Crystal record: Ge2Pb5C (Pmm2)

Ge2Pb5C was derived from Ge2Si5C (Pmm2; itself made from Si by substitution) by replacing Si by Pb.

Structure relaxed by PBEsol in a DFT program. Relaxed separately: the hybrid HSE06, the machine-learned potential PET-OMat-S and r2SCAN.

Computing times, on virtual CPUs of a shared AMD EPYC server
Method | k-points | One run
PBEsol | 9×5×7 | 94 s on 1 CPU
r2SCAN | 9×5×7 | 88 s on 1 CPU
HSE06 | 7×4×6 | 85 s on 6 CPUs
HISS | 7×4×6 | 88 s on 6 CPUs
PET-OMat-S | n/a | under 1 s on 1 CPU
One run is the wall time to compute the 8-atom cell from scratch, at fixed geometry with those k-points, plus any analysis of its bands, orbitals and charges, which differs between methods.

An atom moved by 1.5 Å as the cell relaxed, so its bonds may not be those that it was built with. The cell's proportions changed by 60% as it relaxed. A machine-learned potential finds that this structure, once disturbed, distorts and gains at least 12 meV per atom. The formation energy's elemental references include diamond-cubic C. HSE06 tends to make a metal's bands too wide and its moments too large, so a GGA is often nearer to measurement. The density of states is a broadened average over interpolated bands, and can be 20% or more from the value at the Fermi level itself.

Formation energy (eV/atom): PBEsol gives 0.427, HSE06 gives 0.472, PET-OMat-S gives 0.426, r2SCAN gives 0.413
Volume per atom (Å³): PBEsol gives 26.46, HSE06 gives 27.56, PET-OMat-S gives 28.46, r2SCAN gives 27.64
Bulk modulus (GPa): HSE06 gives 35
Density of states at E_F (states/eV per atom): PBEsol gives 0.36, HSE06 gives 0.30, r2SCAN gives 0.32
Shear modulus (GPa): HSE06 gives 13
Debye temperature from elasticity (K): HSE06 gives 131

It has no band gap in PBEsol. It has none in HSE06 or HISS either.

At 0 K, PBEsol finds a vibration that is very soft or unstable. In PBEsol it is unstable against its elements.

The crystal is orthorhombic (Pmm2). Its primitive cell in POSCAR format:
Ge2Pb5C
1.0
3.2926 0 0
0 10.5375 0
0 0 6.1019
C Pb Ge
1 5 2
Direct
0.5 0 0.9589
0.5 0.21 0.8117
0 0.242 0.3437
0.5 0.5 0.0839
0.5 0.79 0.8117
0 0.758 0.3437
0 0.5 0.515
0 0 0.1314